Relaxed structures: Ga4PAs3

In strained Ga4PAs3, one Ga atom in 16 (site 1 of 4) was replaced by Si, Fe or Zn. All runs used one cell of 32 atoms, in which the atoms and the lattice normal to the strained plane relaxed.

Si substituting for Ga (site 1 of 4) in Ga4PAs3 (R3m), under -0.5% of biaxial strain in the (0001) plane ({111} on the underlying cubic axes), 1 in 16, relaxed in PBE:
{"group": "R3m", "cell": {"a": 8.002, "c": 39.467}, "sites": [["As", "3a", 0, 0, 0.4407], ["As", "3a", 0, 0, 0.6875], ["As", "3a", 0, 0, 0.9351], ["As", "9b", 0.0004, 0.5002, 0.9366], ["As", "9b", 0.0008, 0.5004, 0.4388], ["As", "9b", 0.1669, 0.3337, 0.0212], ["Ga", "3a", 0, 0, 0.2482], ["Ga", "3a", 0, 0, 0.7502], ["Ga", "3a", 0, 0, 0.999], ["Ga", "9b", 0.0004, 0.5002, 0.9995], ["Ga", "9b", 0.0015, 0.5008, 0.7509], ["Ga", "9b", 0.0034, 0.5017, 0.2479], ["Ga", "9b", 0.1684, 0.3367, 0.8348], ["P", "3a", 0, 0, 0.1877], ["P", "9b", 0.009, 0.5045, 0.1869], ["Si", "3a", 0, 0, 0.5022]]}

Fe substituting for Ga (site 1 of 4) in Ga4PAs3 (R3m), under -0.5% of biaxial strain in the (0001) plane ({111} on the underlying cubic axes), 1 in 16, spin-polarized, relaxed in PBE:
{"group": "R3m", "cell": {"a": 8.002, "c": 39.363}, "sites": [["As", "3a", 0, 0, 0.4416], ["As", "3a", 0, 0, 0.6876], ["As", "3a", 0, 0, 0.9362], ["As", "9b", 0.1667, 0.3334, 0.7723], ["As", "9b", 0.1667, 0.3335, 0.2695], ["As", "9b", 0.167, 0.3341, 0.021], ["Fe", "3a", 0, 0, 0.5028], ["Ga", "3a", 0, 0, 0.2477], ["Ga", "3a", 0, 0, 0.7506], ["Ga", "3a", 0, 0, 0.9993], ["Ga", "9b", 0.0003, 0.5001, 0.2473], ["Ga", "9b", 0.0022, 0.5011, 0.5023], ["Ga", "9b", 0.1669, 0.3337, 0.3324], ["Ga", "9b", 0.1679, 0.3357, 0.0841], ["P", "3a", 0, 0, 0.1873], ["P", "9b", 0.008, 0.504, 0.1868]]}

Zn substituting for Ga (site 1 of 4) in Ga4PAs3 (R3m), under -0.5% of biaxial strain in the (0001) plane ({111} on the underlying cubic axes), 1 in 16, relaxed in PBE:
{"group": "R3m", "cell": {"a": 8.002, "c": 39.515}, "sites": [["As", "3a", 0, 0, 0.4401], ["As", "3a", 0, 0, 0.6878], ["As", "3a", 0, 0, 0.9368], ["As", "9b", 0.0002, 0.5001, 0.6877], ["As", "9b", 0.1671, 0.3341, 0.2695], ["As", "9b", 0.1672, 0.3344, 0.7725], ["Ga", "3a", 0, 0, 0.2474], ["Ga", "3a", 0, 0, 0.7509], ["Ga", "3a", 0, 0, 0.9991], ["Ga", "9b", 0, 0.5, 0.9988], ["Ga", "9b", 0.0048, 0.5024, 0.5027], ["Ga", "9b", 0.1677, 0.3354, 0.5802], ["Ga", "9b", 0.1688, 0.3375, 0.0839], ["P", "3a", 0, 0, 0.1872], ["P", "9b", 0.002, 0.501, 0.1873], ["Zn", "3a", 0, 0, 0.5029]]}
